Relaxed structures: Rb2Pd3Se4

A uniaxial stress strained Rb2Pd3Se4 along [010]. Positive strain is tensile. Indices refer to the conventional cell of the ordered crystal (Fddd). The atoms and the rest of the lattice relaxed, so that the only stress is the imposed one.

Rb2Pd3Se4 (Fddd), -0.5% uniaxial strain along [010], relaxed in r2SCAN (VASP):
{"group": "Fddd", "origin": 2, "cell": {"a": 6.422, "b": 11.11, "c": 27.621}, "sites": [["Pd", "8a", 0.125, 0.125, 0.125], ["Pd", "16g", 0.125, 0.125, 0.3745], ["Rb", "16g", 0.125, 0.125, 0.5498], ["Se", "32h", 0.1214, 0.2919, 0.0657]]}

Rb2Pd3Se4 (Fddd), -0.5% uniaxial strain along [010], relaxed in PBEsol (GPAW):
{"group": "Fddd", "origin": 2, "cell": {"a": 6.364, "b": 11.02, "c": 26.927}, "sites": [["Pd", "8a", 0.125, 0.125, 0.125], ["Pd", "16g", 0.125, 0.125, 0.3745], ["Rb", "16g", 0.125, 0.125, 0.5507], ["Se", "32h", 0.1219, 0.2916, 0.0644]]}

Rb2Pd3Se4 (Fddd), +0.5% uniaxial strain along [010], relaxed in r2SCAN (VASP):
{"group": "Fddd", "origin": 2, "cell": {"a": 6.387, "b": 11.222, "c": 27.575}, "sites": [["Pd", "8a", 0.125, 0.125, 0.125], ["Pd", "16g", 0.125, 0.125, 0.3745], ["Rb", "16g", 0.125, 0.125, 0.5497], ["Se", "32h", 0.1213, 0.2908, 0.0657]]}

Rb2Pd3Se4 (Fddd), +0.5% uniaxial strain along [010], relaxed in PBEsol (GPAW):
{"group": "Fddd", "origin": 2, "cell": {"a": 6.332, "b": 11.131, "c": 26.883}, "sites": [["Pd", "8a", 0.125, 0.125, 0.125], ["Pd", "16g", 0.125, 0.125, 0.3745], ["Rb", "16g", 0.125, 0.125, 0.5507], ["Se", "32h", 0.1219, 0.2906, 0.0645]]}

Rb2Pd3Se4 (Fddd), +1% uniaxial strain along [010], relaxed in r2SCAN (VASP):
{"group": "Fddd", "origin": 2, "cell": {"a": 6.37, "b": 11.278, "c": 27.558}, "sites": [["Pd", "8a", 0.125, 0.125, 0.125], ["Pd", "16g", 0.125, 0.125, 0.3745], ["Rb", "16g", 0.125, 0.125, 0.5497], ["Se", "32h", 0.1213, 0.2902, 0.0658]]}

Rb2Pd3Se4 (Fddd), +1% uniaxial strain along [010], other dimensions held, relaxed in r2SCAN (VASP):
{"group": "Fddd", "origin": 2, "cell": {"a": 6.405, "b": 11.278, "c": 27.613}, "sites": [["Pd", "8a", 0.125, 0.125, 0.125], ["Pd", "16g", 0.125, 0.125, 0.3745], ["Rb", "16g", 0.125, 0.125, 0.5498], ["Se", "32h", 0.1212, 0.2906, 0.066]]}

Rb2Pd3Se4 (Fddd), +1% uniaxial strain along [010], other dimensions held, relaxed in PBEsol (GPAW):
{"group": "Fddd", "origin": 2, "cell": {"a": 6.346, "b": 11.186, "c": 26.948}, "sites": [["Pd", "8a", 0.125, 0.125, 0.125], ["Pd", "16g", 0.125, 0.125, 0.3745], ["Rb", "16g", 0.125, 0.125, 0.5507], ["Se", "32h", 0.1218, 0.2904, 0.0648]]}
